Relaxed structures: CaHF

Films of CaHF with (110) faces were cut to different thicknesses. Each has the bulk's composition, and bare surfaces. The in-plane lattice was held at the bulk's, and all atoms relaxed.

The (110) surface of CaHF (F-43m), 5.7 Å film, relaxed in PBEsol (GPAW):
9
Lattice="5.398 0 0 0 3.817 0 0 0 16.8167" pbc="T T F"
H 4.002 0 6.408
F 1.431 0 6.565
Ca 2.667 1.908 6.621
Ca 0.012 0 8.408
H 1.338 1.908 8.408
F 4.042 1.908 8.408
Ca 2.667 1.908 10.195
F 1.431 0 10.252
H 4.002 0 10.409

The (110) surface of CaHF (F-43m), 7.6 Å film, relaxed in PBEsol (GPAW):
12
Lattice="5.398 0 0 0 3.817 0 0 0 18.7251" pbc="T T F"
H 4.005 0 6.424
F 1.442 0 6.531
Ca 2.674 1.908 6.674
Ca 5.397 0 8.304
H 1.333 1.908 8.438
F 4.042 1.908 8.449
F 1.343 0 10.276
H 4.032 0 10.287
Ca 2.698 1.908 10.421
Ca 5.373 0 12.051
F 4.141 1.908 12.194
H 1.306 1.908 12.301

The (110) surface of CaHF (F-43m), 9.5 Å film, relaxed in PBEsol (GPAW):
15
Lattice="5.398 0 0 0 3.817 0 0 0 20.6335" pbc="T T F"
H 4.008 0 6.411
F 1.441 0 6.546
Ca 2.675 1.908 6.648
Ca 0.003 0 8.343
H 1.343 1.908 8.428
F 4.05 1.908 8.419
F 1.327 0 10.317
H 4.033 0 10.317
Ca 2.685 1.908 10.317
H 1.343 1.908 12.206
F 4.05 1.908 12.214
Ca 0.003 0 12.29
Ca 2.675 1.908 13.986
F 1.441 0 14.087
H 4.008 0 14.223

The (110) surface of CaHF (F-43m), 11.5 Å film, relaxed in PBEsol (GPAW):
18
Lattice="5.398 0 0 0 3.817 0 0 0 22.5418" pbc="T T F"
H 4.011 0 6.417
F 1.444 0 6.533
Ca 2.678 1.908 6.656
Ca 0.005 0 8.324
H 1.342 1.908 8.427
F 4.049 1.908 8.431
F 1.337 0 10.294
H 4.038 0 10.307
Ca 2.689 1.908 10.354
Ca 5.388 0 12.188
H 1.339 1.908 12.235
F 4.036 1.908 12.248
F 1.35 0 14.11
H 4.041 0 14.114
Ca 2.704 1.908 14.217
Ca 5.377 0 15.886
F 4.143 1.908 16.009
H 1.312 1.908 16.125
